Relaxed structures: V2RhPt5

In V2RhPt5, one Pt atom in 20 (site 1 of 3) was replaced by Ni, Pd or Au. All runs used one cell of 32 atoms, in which the atoms and the lattice relaxed.

V2RhPt5 (Pbam), spin-polarized, relaxed in r2SCAN (doubtful):
{"group": "Pbam", "cell": {"a": 5.496, "b": 11.0, "c": 3.857}, "sites": [["Pt", "2d", 0, 0.5, 0.5], ["Pt", "4g", 0.2489, 0.3766, 0], ["Pt", "4h", 0.0024, 0.7515, 0.5], ["Rh", "2b", 0, 0, 0.5], ["V", "4g", 0.2412, 0.1228, 0]]}

V2RhPt5 (Pbam), spin-polarized, relaxed in PBEsol:
{"group": "Pbam", "cell": {"a": 5.45, "b": 10.905, "c": 3.838}, "sites": [["Pt", "2d", 0, 0.5, 0.5], ["Pt", "4g", 0.2487, 0.8767, 0], ["Pt", "4h", 0.0017, 0.7512, 0.5], ["Rh", "2b", 0, 0, 0.5], ["V", "4g", 0.2429, 0.1225, 0]]}

Ni substituting for Pt (site 1 of 3) in V2RhPt5 (Pbam), 1 in 20, spin-polarized, relaxed in r2SCAN (doubtful):
{"group": "C2/m", "cell": {"a": 10.953, "b": 7.698, "c": 10.967, "beta": 90.21}, "sites": [["Ni", "2d", 0, 0.5, 0.5], ["Pt", "2c", 0, 0, 0.5], ["Pt", "4i", 0.002, 0, 0.2497], ["Pt", "4i", 0.0038, 0.5, 0.2532], ["Pt", "4i", 0.247, 0, 0.7485], ["Pt", "4i", 0.2479, 0.5, 0.7463], ["Pt", "4i", 0.2499, 0.5, 0.9995], ["Pt", "8j", 0.121, 0.2534, 0.6197], ["Pt", "8j", 0.1257, 0.2502, 0.124], ["Rh", "2a", 0, 0, 0], ["Rh", "2b", 0, 0.5, 0], ["Rh", "4i", 0.2458, 0.5, 0.4972], ["V", "8j", 0.1201, 0.2507, 0.8768], ["V", "8j", 0.1296, 0.2529, 0.378]]}

Ni substituting for Pt (site 1 of 3) in V2RhPt5 (Pbam), 1 in 20, spin-polarized, relaxed in PBEsol:
{"group": "C2/m", "cell": {"a": 10.862, "b": 7.655, "c": 10.873, "beta": 90.15}, "sites": [["Ni", "2d", 0, 0.5, 0.5], ["Pt", "2c", 0, 0, 0.5], ["Pt", "4i", 0.0014, 0, 0.2498], ["Pt", "4i", 0.0032, 0.5, 0.2538], ["Pt", "4i", 0.2474, 0, 0.7489], ["Pt", "4i", 0.2487, 0.5, 0.7465], ["Pt", "4i", 0.2498, 0.5, 0.9993], ["Pt", "8j", 0.1226, 0.253, 0.62], ["Pt", "8j", 0.1244, 0.2503, 0.1241], ["Rh", "2a", 0, 0, 0], ["Rh", "2b", 0, 0.5, 0], ["Rh", "4i", 0.2459, 0.5, 0.4971], ["V", "8j", 0.1211, 0.2505, 0.8773], ["V", "8j", 0.1276, 0.2547, 0.3791]]}

Pd substituting for Pt (site 1 of 3) in V2RhPt5 (Pbam), 1 in 20, spin-polarized, relaxed in r2SCAN (doubtful):
{"group": "C2/m", "cell": {"a": 10.988, "b": 7.714, "c": 10.996, "beta": 90.05}, "sites": [["Pd", "2d", 0, 0.5, 0.5], ["Pt", "2c", 0, 0, 0.5], ["Pt", "4i", 0.0012, 0, 0.2486], ["Pt", "4i", 0.0013, 0.5, 0.2489], ["Pt", "4i", 0.2486, 0.5, 0.748], ["Pt", "4i", 0.2494, 0, 0.7483], ["Pt", "4i", 0.2499, 0.5, 0], ["Pt", "8j", 0.1242, 0.25, 0.6232], ["Pt", "8j", 0.1256, 0.2501, 0.1235], ["Rh", "2a", 0, 0, 0], ["Rh", "2b", 0, 0.5, 0], ["Rh", "4i", 0.2499, 0, 0.5002], ["V", "8j", 0.1202, 0.2501, 0.8771], ["V", "8j", 0.1301, 0.2497, 0.3774]]}

Pd substituting for Pt (site 1 of 3) in V2RhPt5 (Pbam), 1 in 20, spin-polarized, relaxed in PBEsol:
{"group": "C2/m", "cell": {"a": 10.897, "b": 7.675, "c": 10.899, "beta": 90.05}, "sites": [["Pd", "2d", 0, 0.5, 0.5], ["Pt", "2c", 0, 0, 0.5], ["Pt", "4i", 0.0008, 0, 0.249], ["Pt", "4i", 0.0011, 0.5, 0.2493], ["Pt", "4i", 0.249, 0.5, 0.7483], ["Pt", "4i", 0.2495, 0, 0.7487], ["Pt", "4i", 0.2499, 0.5, 0.9999], ["Pt", "8j", 0.1243, 0.2501, 0.1235], ["Pt", "8j", 0.1254, 0.25, 0.6231], ["Rh", "2a", 0, 0, 0], ["Rh", "2b", 0, 0.5, 0], ["Rh", "4i", 0.25, 0, 0.5002], ["V", "8j", 0.1212, 0.25, 0.8774], ["V", "8j", 0.1291, 0.2497, 0.3777]]}

Au substituting for Pt (site 1 of 3) in V2RhPt5 (Pbam), 1 in 20, spin-polarized, relaxed in r2SCAN (doubtful):
{"group": "C2/m", "cell": {"a": 11.01, "b": 7.734, "c": 11.015, "beta": 90.11}, "sites": [["Au", "2d", 0, 0.5, 0.5], ["Pt", "2c", 0, 0, 0.5], ["Pt", "4i", 0.0012, 0.5, 0.2468], ["Pt", "4i", 0.0013, 0, 0.2481], ["Pt", "4i", 0.2481, 0.5, 0.7491], ["Pt", "4i", 0.2499, 0, 0.7483], ["Pt", "4i", 0.25, 0, 0.9996], ["Pt", "8j", 0.125, 0.2482, 0.6248], ["Pt", "8j", 0.1257, 0.2501, 0.1233], ["Rh", "2a", 0, 0, 0], ["Rh", "2b", 0, 0.5, 0], ["Rh", "4i", 0.248, 0, 0.4993], ["V", "8j", 0.1201, 0.2497, 0.8774], ["V", "8j", 0.1318, 0.2458, 0.3757]]}

Au substituting for Pt (site 1 of 3) in V2RhPt5 (Pbam), 1 in 20, spin-polarized, relaxed in PBEsol:
{"group": "C2/m", "cell": {"a": 10.918, "b": 7.694, "c": 10.917, "beta": 90.1}, "sites": [["Au", "2d", 0, 0.5, 0.5], ["Pt", "2c", 0, 0, 0.5], ["Pt", "4i", 0.0009, 0.5, 0.2471], ["Pt", "4i", 0.001, 0, 0.2487], ["Pt", "4i", 0.2486, 0.5, 0.7492], ["Pt", "4i", 0.2499, 0.5, 0.0002], ["Pt", "4i", 0.25, 0, 0.7488], ["Pt", "8j", 0.1243, 0.2501, 0.1233], ["Pt", "8j", 0.1262, 0.2482, 0.6246], ["Rh", "2a", 0, 0, 0], ["Rh", "2b", 0, 0.5, 0], ["Rh", "4i", 0.2482, 0, 0.4994], ["V", "8j", 0.1211, 0.2497, 0.8776], ["V", "8j", 0.1308, 0.2455, 0.376]]}
